Relaxed structures: Sc2Co3In

In Sc2Co3In, every In atom was replaced by Al or Si. Each began in the structure of Sc2Co3In, and the atoms and the lattice relaxed within its symmetry.

Sc2Co3In (P63/mmc), spin-polarized, relaxed in r2SCAN:
{"group": "P6_3/mmc", "cell": {"a": 5.054, "c": 8.65}, "sites": [["Co", "6h", 0.1771, 0.3543, 0.75], ["In", "2a", 0, 0, 0], ["Sc", "4f", "1/3", "2/3", 0.0759]]}

Sc2Co3In (P63/mmc), spin-polarized, relaxed in HSE06:
{"group": "P6_3/mmc", "cell": {"a": 5.052, "c": 9.199}, "sites": [["Co", "6h", 0.1708, 0.3416, 0.75], ["In", "2a", 0, 0, 0], ["Sc", "4f", "1/3", "2/3", 0.088]]}

Sc2Co3Al (P63/mmc), relaxed in HSE06 (doubtful: a missing or small moment may come from starting with too little spin, or none):
{"group": "P6_3/mmc", "cell": {"a": 5.158, "c": 7.188}, "sites": [["Al", "2a", 0, 0, 0], ["Co", "6h", 0.1713, 0.3426, 0.75], ["Sc", "4f", "1/3", "2/3", 0.0525]]}

Sc2Co3Si (P63/mmc), relaxed in r2SCAN:
{"group": "P6_3/mmc", "cell": {"a": 4.984, "c": 7.412}, "sites": [["Co", "6h", 0.1704, 0.3408, 0.75], ["Sc", "4f", "1/3", "2/3", 0.061], ["Si", "2a", 0, 0, 0]]}

Sc2Co3Al (P63/mmc), held on the lattice of Sc2Co3In, spin-polarized, relaxed in r2SCAN:
{"group": "P6_3/mmc", "cell": {"a": 5.054, "c": 8.651}, "sites": [["Al", "2a", 0, 0, 0], ["Co", "6h", 0.1718, 0.3437, 0.75], ["Sc", "4f", "1/3", "2/3", 0.0727]]}

Sc2Co3Al (P63/mmc), held on the lattice of Sc2Co3In, spin-polarized, relaxed in PBEsol:
{"group": "P6_3/mmc", "cell": {"a": 5.076, "c": 8.068}, "sites": [["Al", "2a", 0, 0, 0], ["Co", "6h", 0.1745, 0.349, 0.75], ["Sc", "4f", "1/3", "2/3", 0.0655]]}
